Relaxed structures: SrPtIn

In SrPtIn, every Pt atom was replaced by Ni or Ir. Each began in the structure of SrPtIn, and the atoms and the lattice relaxed within its symmetry.

SrPtIn (Pnma), relaxed in r2SCAN (our DFT code):
{"group": "Pnma", "cell": {"a": 7.608, "b": 4.558, "c": 8.481}, "sites": [["In", "4c", 0.1465, 0.25, 0.4344], ["Pt", "4c", 0.2209, 0.75, 0.6212], ["Sr", "4c", 0.0298, 0.25, 0.8218]]}

SrPtIn (Pnma), relaxed in PBEsol (our DFT code):
{"group": "Pnma", "cell": {"a": 7.524, "b": 4.51, "c": 8.421}, "sites": [["In", "4c", 0.1467, 0.25, 0.4346], ["Pt", "4c", 0.2219, 0.75, 0.6222], ["Sr", "4c", 0.0296, 0.25, 0.822]]}

SrPtIn (Pnma), relaxed in r2SCAN+rVV10 (our DFT code):
{"group": "Pnma", "cell": {"a": 7.561, "b": 4.531, "c": 8.442}, "sites": [["In", "4c", 0.1462, 0.25, 0.4346], ["Pt", "4c", 0.2218, 0.75, 0.6218], ["Sr", "4c", 0.0296, 0.25, 0.8222]]}

SrPtIn (Pnma), relaxed in vdW-DF-cx (SIESTA):
{"group": "Pnma", "cell": {"a": 7.513, "b": 4.536, "c": 8.441}, "sites": [["In", "4c", 0.1493, 0.25, 0.4331], ["Pt", "4c", 0.2246, 0.75, 0.6194], ["Sr", "4c", 0.0286, 0.25, 0.82]]}

SrNiIn (Pnma), relaxed in r2SCAN+rVV10 (our DFT code):
{"group": "Pnma", "cell": {"a": 7.444, "b": 4.448, "c": 8.257}, "sites": [["In", "4c", 0.1443, 0.25, 0.4367], ["Ni", "4c", 0.2122, 0.75, 0.6235], ["Sr", "4c", 0.031, 0.25, 0.8242]]}

SrNiIn (Pnma), relaxed in vdW-DF-cx (SIESTA):
{"group": "Pnma", "cell": {"a": 7.385, "b": 4.483, "c": 8.037}, "sites": [["In", "4c", 0.153, 0.25, 0.4308], ["Ni", "4c", 0.2088, 0.75, 0.6165], ["Sr", "4c", 0.0252, 0.25, 0.822]]}

SrIrIn (Pnma), relaxed in r2SCAN+rVV10 (our DFT code):
{"group": "Pnma", "cell": {"a": 7.575, "b": 4.469, "c": 8.296}, "sites": [["In", "4c", 0.1513, 0.25, 0.4298], ["Ir", "4c", 0.2121, 0.75, 0.6174], ["Sr", "4c", 0.0212, 0.25, 0.8224]]}

SrIrIn (Pnma), relaxed in vdW-DF-cx (SIESTA):
{"group": "Pnma", "cell": {"a": 7.529, "b": 4.45, "c": 8.3}, "sites": [["In", "4c", 0.1529, 0.25, 0.4288], ["Ir", "4c", 0.2156, 0.75, 0.6166], ["Sr", "4c", 0.0213, 0.25, 0.821]]}

SrNiIn (Pnma), held on the lattice of SrPtIn, relaxed in r2SCAN (our DFT code):
{"group": "Pnma", "cell": {"a": 7.608, "b": 4.558, "c": 8.481}, "sites": [["In", "4c", 0.1465, 0.25, 0.437], ["Ni", "4c", 0.2063, 0.75, 0.6167], ["Sr", "4c", 0.0304, 0.25, 0.8205]]}

SrNiIn (Pnma), held on the lattice of SrPtIn, relaxed in PBEsol (our DFT code):
{"group": "Pnma", "cell": {"a": 7.524, "b": 4.51, "c": 8.421}, "sites": [["In", "4c", 0.1465, 0.25, 0.4367], ["Ni", "4c", 0.2088, 0.75, 0.6194], ["Sr", "4c", 0.0303, 0.25, 0.8211]]}

SrNiIn (Pnma), held on the lattice of SrPtIn, relaxed in r2SCAN+rVV10 (our DFT code):
{"group": "Pnma", "cell": {"a": 7.561, "b": 4.531, "c": 8.442}, "sites": [["In", "4c", 0.1458, 0.25, 0.4371], ["Ni", "4c", 0.2081, 0.75, 0.6188], ["Sr", "4c", 0.0305, 0.25, 0.8215]]}

SrNiIn (Pnma), held on the lattice of SrPtIn, relaxed in vdW-DF-cx (SIESTA):
{"group": "Pnma", "cell": {"a": 7.514, "b": 4.536, "c": 8.441}, "sites": [["In", "4c", 0.1546, 0.25, 0.4331], ["Ni", "4c", 0.2069, 0.75, 0.6135], ["Sr", "4c", 0.024, 0.25, 0.818]]}
